Mg6In2N (Fm-3m)

The starting structure is a calculated one from the Alexandria database (agm005596158).

We optimised the atoms and lattice with plane-wave r2SCAN in VASP, keeping the symmetry. For comparison we relaxed it with the machine-learned potential PET-OMAD-S.

Computing times, on virtual CPUs of a shared Intel Xeon server
Method | k-points | One run
r2SCAN (VASP) | 7×7×7 | 5.8 min on 1 CPU
r2SCAN+D3(BJ) (VASP) | 7×7×7 | 8.6 min on 1 CPU
HSEsol (VASP) | 6×6×6 | 6 min on 8 CPUs
HSE06 (VASP) | 6×6×6 | 6.5 min on 8 CPUs
PET-OMAD-S | n/a | under 1 s on 1 CPU
One run is the wall time to compute the 9-atom cell from scratch, at fixed geometry with those k-points, plus any analysis of its bands, orbitals and charges, which differs between methods. HSEsol (VASP) takes its exact exchange from every second k-point along each axis. HSE06 (VASP) takes its exact exchange from every second k-point along each axis.

r2SCAN: This metal's shear constants change too much with the k-mesh or smearing to give. The thermal expansion is from quasi-harmonic theory to first order, for the perfect crystal. Against 74 measured crystals, r2SCAN's mean coefficient was typically 10% off, and one time in ten 30% or more. PBEsol's was no worse, at 9% and 21%. The phonons were computed in supercells, with k-meshes of their own and a smearing of 0.3 eV. The learned potential's expansion is only a rough guide: typically 10% off PBEsol's, and at times a third or more. A metal's electrons add a small part, which the learned potential leaves out. The heat capacity is that of harmonic phonons and any free electrons at the static lattice, with the work of expansion. Against 65 measured crystals, the heat capacity in r2SCAN or PBEsol was typically 1.5% off, and one time in ten 5% or more.

Method | Formation energy (eV/atom) | Volume per atom (Å³) | Mean linear thermal expansion coefficient at 300 K (10⁻⁶/K) | Heat capacity at constant pressure at 300 K (J/(K·mol of atoms))
r2SCAN | −0.326 | 19.05 | 17.9 | 23.5
PET-OMAD-S | n/a | 19.08 | 20.2 | 23.4

It has no band gap in r2SCAN. It has none in HSEsol or HSE06 either.

At 0 K, r2SCAN finds no imaginary vibration at the zone centre.

The crystal is cubic (Fm-3m). Its primitive cell in extended XYZ format, in Å:
9
Lattice="0 4.4092 4.4092 4.4092 0 4.4092 4.4092 4.4092 0" pbc="T T T"
N 0 0 0
Mg 2.151 4.409 4.409
Mg 6.667 4.409 4.409
Mg 4.409 2.151 4.409
Mg 4.409 6.667 4.409
Mg 4.409 4.409 2.151
Mg 4.409 4.409 6.667
In 2.205 2.205 2.205
In 6.614 6.614 6.614